Relaxed structures: FeWO4

In FeWO4, the spins of the Fe atoms were started parallel, alternating in sign from one plane of Fe to the next, or absent. The atoms, the lattice and the sizes of the moments relaxed in each state.

FeWO4 (P2/c), spins ferromagnetic, relaxed in PBEsol (VASP):
{"group": "P2/c", "cell": {"a": 4.646, "b": 5.659, "c": 4.93, "beta": 90.41}, "sites": [["Fe", "2e", 0, 0.3483, 0.25], ["O", "4g", 0.2408, 0.3745, 0.9016], ["O", "4g", 0.2782, 0.1122, 0.4249], ["W", "2f", 0.5, 0.1725, 0.75]]}

FeWO4 (P2/c), spins alternating (001) planes, relaxed in PBEsol (VASP):
{"group": "P2/c", "cell": {"a": 4.612, "b": 5.677, "c": 4.918, "beta": 90.57}, "sites": [["Fe", "2e", 0, 0.3399, 0.25], ["O", "4g", 0.2405, 0.3765, 0.9071], ["O", "4g", 0.2778, 0.1091, 0.4239], ["W", "2f", 0.5, 0.1764, 0.75]]}

FeWO4 (P2/c), no spin, relaxed in PBEsol (VASP):
{"group": "P2/c", "cell": {"a": 4.356, "b": 5.511, "c": 4.897, "beta": 90.43}, "sites": [["Fe", "2e", 0, 0.3626, 0.25], ["O", "4g", 0.2299, 0.3826, 0.92], ["O", "4g", 0.2632, 0.1196, 0.4151], ["W", "2f", 0.5, 0.1671, 0.75]]}
